Relaxed structures: HfO2

Shear strain was applied to HfO2 between [001] and [010]. The strain is the decrease of the right angle between them, in hundredths of a radian. Only the atoms relaxed in the strained cells.

HfO2 (P21/c), +1.12% shear strain between [001] and [010], relaxed in r2SCAN:
{"group": "P-1", "cell": {"a": 5.114, "b": 5.181, "c": 5.296, "alpha": 89.36, "beta": 80.53, "gamma": 89.89}, "sites": [["Hf", "2i", 0.2232, 0.959, 0.7081], ["Hf", "2i", 0.2245, 0.5428, 0.2084], ["O", "2i", 0.0516, 0.2576, 0.4783], ["O", "2i", 0.0524, 0.2422, 0.9786], ["O", "2i", 0.43, 0.8337, 0.3442], ["O", "2i", 0.43, 0.6663, 0.844]]}

HfO2 (P21/c), +1.12% shear strain between [001] and [010], relaxed in PBEsol:
{"group": "P-1", "cell": {"a": 5.096, "b": 5.177, "c": 5.271, "alpha": 89.36, "beta": 80.38, "gamma": 89.89}, "sites": [["Hf", "2i", 0.2223, 0.958, 0.708], ["Hf", "2i", 0.2235, 0.5439, 0.2084], ["O", "2i", 0.0523, 0.2581, 0.4797], ["O", "2i", 0.0533, 0.2417, 0.9801], ["O", "2i", 0.4288, 0.8373, 0.3411], ["O", "2i", 0.4289, 0.6628, 0.8408]]}

HfO2 (P21/c), +2.25% shear strain between [001] and [010], relaxed in r2SCAN:
{"group": "P-1", "cell": {"a": 5.114, "b": 5.182, "c": 5.296, "alpha": 88.71, "beta": 80.53, "gamma": 89.79}, "sites": [["Hf", "2i", 0.2225, 0.9599, 0.708], ["Hf", "2i", 0.2252, 0.5438, 0.2087], ["O", "2i", 0.0511, 0.2575, 0.4779], ["O", "2i", 0.0527, 0.2421, 0.9785], ["O", "2i", 0.4301, 0.8336, 0.3443], ["O", "2i", 0.4302, 0.6665, 0.8439]]}

HfO2 (P21/c), +2.25% shear strain between [001] and [010], relaxed in PBEsol:
{"group": "P-1", "cell": {"a": 5.096, "b": 5.177, "c": 5.271, "alpha": 88.71, "beta": 80.38, "gamma": 89.78}, "sites": [["Hf", "2i", 0.2217, 0.9588, 0.7079], ["Hf", "2i", 0.2242, 0.5449, 0.2086], ["O", "2i", 0.0517, 0.258, 0.4794], ["O", "2i", 0.0537, 0.2416, 0.98], ["O", "2i", 0.4288, 0.8373, 0.3412], ["O", "2i", 0.429, 0.6628, 0.8407]]}

HfO2 (P21/c), +3.38% shear strain between [001] and [010], relaxed in r2SCAN (doubtful: two programs disagree under PBEsol):
{"group": "P-1", "cell": {"a": 5.114, "b": 5.182, "c": 5.296, "alpha": 88.06, "beta": 80.53, "gamma": 89.68}, "sites": [["Hf", "2i", 0.222, 0.9607, 0.7079], ["Hf", "2i", 0.226, 0.5448, 0.2091], ["O", "2i", 0.0504, 0.2574, 0.4774], ["O", "2i", 0.0528, 0.2419, 0.9782], ["O", "2i", 0.4302, 0.8334, 0.3445], ["O", "2i", 0.4304, 0.6667, 0.8439]]}

HfO2 (P21/c), +3.38% shear strain between [001] and [010], relaxed in PBEsol (doubtful: two programs disagree under PBEsol):
{"group": "P-1", "cell": {"a": 5.096, "b": 5.178, "c": 5.272, "alpha": 88.06, "beta": 80.38, "gamma": 89.68}, "sites": [["Hf", "2i", 0.2211, 0.9597, 0.7079], ["Hf", "2i", 0.2249, 0.546, 0.209], ["O", "2i", 0.051, 0.2579, 0.4789], ["O", "2i", 0.0539, 0.2415, 0.9798], ["O", "2i", 0.4289, 0.8371, 0.3413], ["O", "2i", 0.4292, 0.6631, 0.8407]]}
